Computed properties of BaHgCu2P2 (P-3m1)

BaHgCu2P2 was modelled from BaMgCu2P2 (P-3m1) by replacing Mg by Hg.

How was it computed?
We optimised the atoms and lattice with plane-wave r2SCAN in VASP, keeping the symmetry. We then ran the hybrid HSE06 (VASP) on the result. For comparison we relaxed it with PBEsol (VASP) and the machine-learned potential SevenNet-0.

Computing times, on virtual CPUs of a shared AMD EPYC server
Method | k-points | One run
r2SCAN (VASP) | 10×10×5 | not given
r2SCAN (GPAW) | 10×10×5 | 2.8 min on 8 CPUs
PBEsol (VASP) | 10×10×5 | not given
rSCAN (VASP) | 10×10×5 | not given
OFR2 (VASP) | 10×10×5 | not given
HSE06 (VASP) | 8×8×4 | not given
HSE03 (VASP) | 8×8×4 | not given
SevenNet-0 | n/a | under 1 s on 1 CPU
One run is the wall time to compute the 6-atom cell from scratch, at fixed geometry with those k-points, plus any analysis of its bands, orbitals and charges, which differs between methods. HSE06 (VASP) takes its exact exchange from every second k-point along each axis. HSE03 (VASP) takes its exact exchange from every second k-point along each axis.

A machine-learned potential finds that this structure, once disturbed, distorts and gains at least 68 meV per atom. The formation energy's elemental references include orthorhombic P. HSE06 tends to make a metal's bands too wide and its moments too large, so a GGA is often nearer to measurement. The density of states is a broadened average over interpolated bands, and can be 20% or more from the value at the Fermi level itself.

Where are the atoms?
The crystal is trigonal (P-3m1). Its primitive cell in fractional coordinates:
a, b, c = 4.105, 4.105, 8.119 Å; α, β, γ = 90°, 90°, 120°
Hg 0 0 0.5
P 0.3333 0.6667 0.7313
P 0.6667 0.3333 0.2687
Cu 0.3333 0.6667 0.314
Cu 0.6667 0.3333 0.686
Ba 0 0 0

What does the calculation predict?
Formation energy (eV/atom): r2SCAN gives −0.336, PBEsol gives −0.322, SevenNet-0 gives −0.276
Volume per atom (Å³): r2SCAN gives 19.75, PBEsol gives 18.95, SevenNet-0 gives 20.82
Density of states at E_F (states/eV per atom): r2SCAN gives 0.23, HSE06 gives 0.11, PBEsol gives 0.23

It has no band gap in r2SCAN, and the states at the Fermi level are mainly Cu d and P p. It has none in HSE06 or HSE03 either.

What is known of its stability?
At 0 K, SevenNet-0 finds it unstable against strain.